Crystal record: CdHgSn2Se2 (Pccm)

CdHgSn2Se2 was modelled from HgSnSe (C2/m) by making a 1 + 1 superlattice of Hg and Cd (010) planes (on the ordered crystal's own axes).

We optimised the atoms and lattice with plane-wave r2SCAN in VASP, keeping the symmetry. For comparison we relaxed it with PBEsol (VASP) and the machine-learned potential PET-OMat-S.

Computing times, on virtual CPUs of a shared Intel Xeon server
Method | k-points | One run
r2SCAN (VASP) | 6×5×4 | 3.7 min on 4 CPUs
PBEsol (VASP) | 6×5×4 | 3.8 min on 2 CPUs
SCAN (VASP) | 6×5×4 | 11 min on 2 CPUs
r2SCAN-L (VASP) | 6×5×4 | 9.3 min on 2 CPUs
HSE06 (VASP) | 6×6×4 | 58 min on 16 CPUs
PET-OMat-S | n/a | under 1 s on 1 CPU
One run is the wall time to compute the 12-atom cell from scratch, at fixed geometry with those k-points, plus any analysis of its bands, orbitals and charges, which differs between methods. HSE06 (VASP) takes its exact exchange from every second k-point along each axis.

A machine-learned potential finds that this structure, once disturbed, distorts and gains at least 8 meV per atom. Optical values are for the mean permittivity over polarisations, from direct transitions, broadened by 0.1 eV or more, and lack excitons, local fields and phonons. They have a k-mesh of their own (8×8×6), which can leave them a few per cent off. Free electrons have Gaussian fillings of 0.2 eV here, and an assumed damping of 0.1 eV. In tests on known metals, the reflectance of orange or red light was typically 5 points off, but up to 30 in coloured ones such as copper and gold.

The crystal is orthorhombic (Pccm). Its primitive cell in POSCAR format:
CdHgSn2Se2
1.0
-5.9521 0 0
0 0 -6.0296
0.0001 -9.0168 0
Se Sn Cd Hg
4 4 2 2
Direct
0.25 0.0008 0.3548
0.75 0.4992 0.3548
0.75 0.0008 0.6452
0.25 0.4992 0.6452
0.25 0.0022 0.6634
0.75 0.4978 0.6634
0.75 0.0022 0.3366
0.25 0.4978 0.3366
0.25 0.75 0
0.75 0.75 0
0.75 0.25 0
0.25 0.25 0

Property | Method and value
Formation energy (eV/atom) | r2SCAN gives −0.236, PBEsol gives −0.252, PET-OMat-S gives −0.256
Volume per atom (Å³) | r2SCAN gives 26.97, PBEsol gives 25.37, PET-OMat-S gives 28.41
Reflectance at 589 nm (%) | r2SCAN gives 52.2, PBEsol gives 63.4
Refractive index at 589 nm | r2SCAN gives 3.72, PBEsol gives 4.05

It has no band gap in r2SCAN. It has none in HSE06 either. With 7×7×5 k-points in place of 6×5×4, r2SCAN gives a refractive index at 589 nm of 4.34.

At 0 K, PET-OMat-S finds it unstable, with imaginary vibration at the zone centre (down to 43i cm⁻¹).